Crystal record: V10Pb3Si3 (P-62m)

This crystal was built from V10Ge3Si3 (P-62m) by replacing Ge by Pb.

How was it computed?
r2SCAN: meta-GGA DFT (VASP), gave the structure
PBEsol: plane-wave DFT (VASP), relaxed for itself
SevenNet-0: machine-learned potential, relaxed for itself
AM05: plane-wave DFT (Quantum ESPRESSO), at the r2SCAN geometry

Computing times, on virtual CPUs of a shared server
Method | k-points | One run
r2SCAN (VASP) | 5×5×6 | not given
r2SCAN (GPAW) | 5×5×6 | 23 min on 8 CPUs
PBEsol (VASP) | 5×5×6 | not given
AM05 (Quantum ESPRESSO) | 5×5×6 | not given
MS2 (GPAW) | 5×5×6 | 21 min on 8 CPUs
SevenNet-0 | n/a | under 1 s on 1 CPU
One run is the wall time to compute the 16-atom cell from scratch, at fixed geometry with those k-points, plus any analysis of its bands, orbitals and charges, which differs between methods.

A machine-learned potential finds that this structure, once disturbed, distorts and gains at least 26 meV per atom. The density of states is a broadened average over interpolated bands, and can be 20% or more from the value at the Fermi level itself.

What does the calculation predict?
Formation energy (eV/atom): r2SCAN gives 0.062, PBEsol gives 0.048, SevenNet-0 gives 0.120
Volume per atom (Å³): r2SCAN gives 15.53, PBEsol gives 15.22, SevenNet-0 gives 15.69
Density of states within 0.4 eV of E_F (states/eV per atom): r2SCAN gives 0.76, PBEsol gives 0.87, AM05 gives 0.87

It has no band gap in r2SCAN, and the states at the Fermi level are mainly V d.

What is known of its stability?
At 0 K, SevenNet-0 finds it unstable, with imaginary vibration at the zone centre (down to 71i cm⁻¹). In r2SCAN it is unstable against its elements.

Where are the atoms?
The crystal is hexagonal, P-62m (No. 189), with a = 7.476 Å, c = 5.132 Å. Its sites are Si 3f (0, 0.3728, 0); V 4h (1/3, 2/3, 0.215), 3g (0, 0.1952, 1/2), 3f (0, 0.7351, 0); Pb 3g (0, 0.5811, 1/2).